Na6PBi (P-6m2)

The starting structure is that of Na3Bi (P6_3/mmc), with 1/2 of the Bi replaced by P in one ordered arrangement.

Method
PBEsol: plane-wave DFT (VASP), gave the structure
r2SCANh+D4: hybrid DFT (our DFT code), at the PBEsol geometry
MACE-MPA-0: machine-learned potential, relaxed for itself
r2SCAN: meta-GGA DFT (our DFT code), relaxed for itself

Computing times, on virtual CPUs of a shared Intel Xeon (Granite Rapids) server
Method | k-points | One run
PBEsol (VASP) | 5×5×3 | not given
r2SCAN (our DFT code) | 5×5×3 | 24 s on 1 CPU
r2SCANh+D4 (our DFT code) | 3×3×2 | 4.1 min on 1 CPU
MACE-MPA-0 | n/a | under 1 s on 1 CPU
One run is the wall time to compute the 8-atom cell from scratch, at fixed geometry with those k-points, plus any analysis of its bands, orbitals and charges, which differs between methods.

Spin-orbit coupling is left out of the properties listed below, though the crystal holds Bi. The formation energy's elemental references include orthorhombic P.

Structure
The crystal is hexagonal (P-6m2). Its primitive cell in POSCAR format:
Na6PBi
1.0
2.591 4.4878 0
-5.1821 0 0
0 0 9.2027
Na P Bi
6 1 1
Direct
0.6667 0.3333 0.6587
0.3333 0.6667 0.1832
0 0 0
0 0 0.5
0.6667 0.3333 0.3413
0.3333 0.6667 0.8168
0.3333 0.6667 0.5
0.6667 0.3333 0

Properties
Property | Method and value
Band gap (eV) | PBEsol gives 0.00, r2SCANh+D4 gives 0.69, r2SCAN gives 0.36
Formation energy (eV/atom) | PBEsol gives −0.330, MACE-MPA-0 gives −0.326, r2SCAN gives −0.458
Volume per atom (Å³) | PBEsol gives 26.75, MACE-MPA-0 gives 27.47, r2SCAN gives 26.92
Bulk modulus (GPa) | MACE-MPA-0 gives 23, r2SCAN gives 22
Harmonic-mean electron mass (m_e) | r2SCAN gives 0.071
Harmonic-mean hole mass (m_e) | r2SCAN gives 0.20

It has no band gap in PBEsol.

Stability
At 0 K, PBEsol in our DFT code finds no imaginary vibration at the zone centre, though MACE-MPA-0 finds a vibration that is very soft or unstable.